Relaxed structures: Cu3AsSe4

The amount of Zn in Cu3AsSe4 was varied, by putting it in place of one Cu atom (site 2 of 2) in cells of 32 and 16 atoms. In each cell the atoms and the lattice relaxed.

Cu3AsSe4 (I-42m), relaxed in SCAN (GPAW):
{"group": "I-42m", "cell": {"a": 5.554, "c": 11.032}, "sites": [["As", "2a", 0, 0, 0], ["Cu", "2b", 0, 0, 0.5], ["Cu", "4d", 0, 0.5, 0.25], ["Se", "8i", 0.2458, 0.2458, 0.371]]}

Cu3AsSe4 (I-42m), relaxed in PBE+D3 (CP2K):
{"group": "I-42m", "cell": {"a": 5.598, "c": 11.104}, "sites": [["As", "2a", 0, 0, 0], ["Cu", "2b", 0, 0, 0.5], ["Cu", "4d", 0, 0.5, 0.25], ["Se", "8i", 0.244, 0.244, 0.3706]]}

Zn substituting for Cu (site 2 of 2) in Cu3AsSe4 (I-42m), 8.33% Zn, relaxed in PBE (VASP):
{"group": "I-4m2", "cell": {"a": 8.009, "c": 22.457}, "sites": [["As", "4e", 0, 0, 0.2498], ["As", "4f", 0, 0.5, 0.0028], ["Cu", "2b", 0, 0, 0.5], ["Cu", "2c", 0, 0.5, 0.25], ["Cu", "2d", 0, 0.5, 0.75], ["Cu", "16j", 0.2469, 0.2497, 0.3738], ["Se", "8i", 0, 0.2396, 0.4342], ["Se", "8i", 0, 0.2502, 0.9332], ["Se", "8i", 0, 0.2561, 0.686], ["Se", "8i", 0, 0.2571, 0.1854], ["Zn", "2a", 0, 0, 0]]}

Zn substituting for Cu (site 2 of 2) in Cu3AsSe4 (I-42m), 8.33% Zn, relaxed in PBE+D3 (CP2K):
{"group": "I-4m2", "cell": {"a": 7.947, "c": 22.273}, "sites": [["As", "4e", 0, 0, 0.2499], ["As", "4f", 0, 0.5, 0.0032], ["Cu", "2b", 0, 0, 0.5], ["Cu", "2c", 0, 0.5, 0.25], ["Cu", "2d", 0, 0.5, 0.75], ["Cu", "16j", 0.2486, 0.2497, 0.3745], ["Se", "8i", 0, 0.24, 0.4343], ["Se", "8i", 0, 0.2496, 0.9339], ["Se", "8i", 0, 0.2562, 0.6859], ["Se", "8i", 0, 0.2564, 0.1855], ["Zn", "2a", 0, 0, 0]]}

Zn substituting for Cu (site 2 of 2) in Cu3AsSe4 (I-42m), 16.7% Zn, relaxed in PBE (VASP):
16
Lattice="-2.8443 -5.626 2.8443 -2.8443 5.626 2.8443 -5.6923 0 -5.6923" pbc="T T T"
Cu -5.69 -2.812 -2.819
Se -4.208 -1.469 -1.484
Se -7.057 -4.149 -1.368
Se -7.122 1.484 -1.433
Cu -5.69 -5.622 -0.002
Cu -8.508 -2.812 -0.002
Cu -2.873 -2.812 -0.002
As -5.69 -0.063 -0.002
Se -4.324 -4.149 1.365
Se -1.42 -1.496 1.42
Se -4.259 1.484 1.43
Se -7.173 -1.469 1.481
As -2.844 -5.556 2.844
Cu -5.69 -2.812 2.815
Zn -2.844 -0.009 2.844
Se -4.269 -1.496 4.269

Zn substituting for Cu (site 2 of 2) in Cu3AsSe4 (I-42m), 16.7% Zn, relaxed in SCAN (GPAW):
16
Lattice="-2.8002 -5.5493 2.8002 -2.8002 5.5493 2.8002 -5.6098 0 -5.6098" pbc="T T T"
Cu -5.605 -2.772 -2.783
Se -4.146 -1.447 -1.464
Se -6.958 -4.093 -1.358
Se -7.017 1.451 -1.417
Cu -5.605 -5.54 -0.005
Cu -8.384 -2.772 -0.005
Cu -2.826 -2.772 -0.004
As -5.605 -0.071 -0.005
Se -4.252 -4.093 1.348
Se -1.396 -1.466 1.396
Se -4.193 1.451 1.408
Se -7.064 -1.447 1.454
As -2.8 -5.474 2.8
Cu -5.605 -2.772 2.774
Zn -2.8 -0.011 2.8
Se -4.205 -1.466 4.205

Zn substituting for Cu (site 2 of 2) in Cu3AsSe4 (I-42m), 16.7% Zn, relaxed in PBE+D3 (CP2K):
16
Lattice="-2.8206 -5.5833 2.8206 -2.8206 5.5833 2.8206 -5.6431 0 -5.6431" pbc="T T T"
Cu -5.635 -2.791 -2.804
Se -4.17 -1.452 -1.473
Se -6.999 -4.113 -1.358
Se -7.064 1.46 -1.423
Cu -5.642 -5.574 -0.001
Cu -8.445 -2.791 0.006
Cu -2.839 -2.791 -0.008
As -5.642 -0.068 -0.001
Se -4.286 -4.113 1.356
Se -1.407 -1.479 1.407
Se -4.22 1.46 1.421
Se -7.114 -1.452 1.471
As -2.821 -5.507 2.821
Cu -5.649 -2.791 2.802
Zn -2.821 -0.02 2.821
Se -4.234 -1.479 4.234
